Relaxed structures: PtReSe4

In PtReSe4 at 1.5 GPa, every Pt atom was replaced by Ge, Pd or Pb. Each began in the structure of PtReSe4, and the atoms and the lattice relaxed at 1.5 GPa within its symmetry.

GeReSe4 (P3m1), at 1.5 GPa, spin-polarized, relaxed in rev-vdW-DF2 (VASP):
{"group": "P3m1", "cell": {"a": 3.541, "c": 11.579}, "sites": [["Ge", "1c", "2/3", "1/3", 0.1217], ["Re", "1b", "1/3", "2/3", 0.6289], ["Se", "1a", 0, 0, 0.4982], ["Se", "1a", 0, 0, 0.9885], ["Se", "1b", "1/3", "2/3", 0.2531], ["Se", "1c", "2/3", "1/3", 0.7595]]}

PdReSe4 (P3m1), at 1.5 GPa, spin-polarized, relaxed in rev-vdW-DF2 (VASP):
{"group": "P3m1", "cell": {"a": 3.561, "c": 11.141}, "sites": [["Pd", "1c", "2/3", "1/3", 0.1249], ["Re", "1b", "1/3", "2/3", 0.6254], ["Se", "1a", 0, 0, 0.4905], ["Se", "1a", 0, 0, 0.9972], ["Se", "1b", "1/3", "2/3", 0.2514], ["Se", "1c", "2/3", "1/3", 0.7606]]}

PbReSe4 (P3m1), at 1.5 GPa, spin-polarized, relaxed in rev-vdW-DF2 (VASP):
{"group": "P3m1", "cell": {"a": 3.682, "c": 11.679}, "sites": [["Pb", "1c", "2/3", "1/3", 0.1218], ["Re", "1b", "1/3", "2/3", 0.6289], ["Se", "1a", 0, 0, 0.5069], ["Se", "1a", 0, 0, 0.9624], ["Se", "1b", "1/3", "2/3", 0.2782], ["Se", "1c", "2/3", "1/3", 0.7519]]}
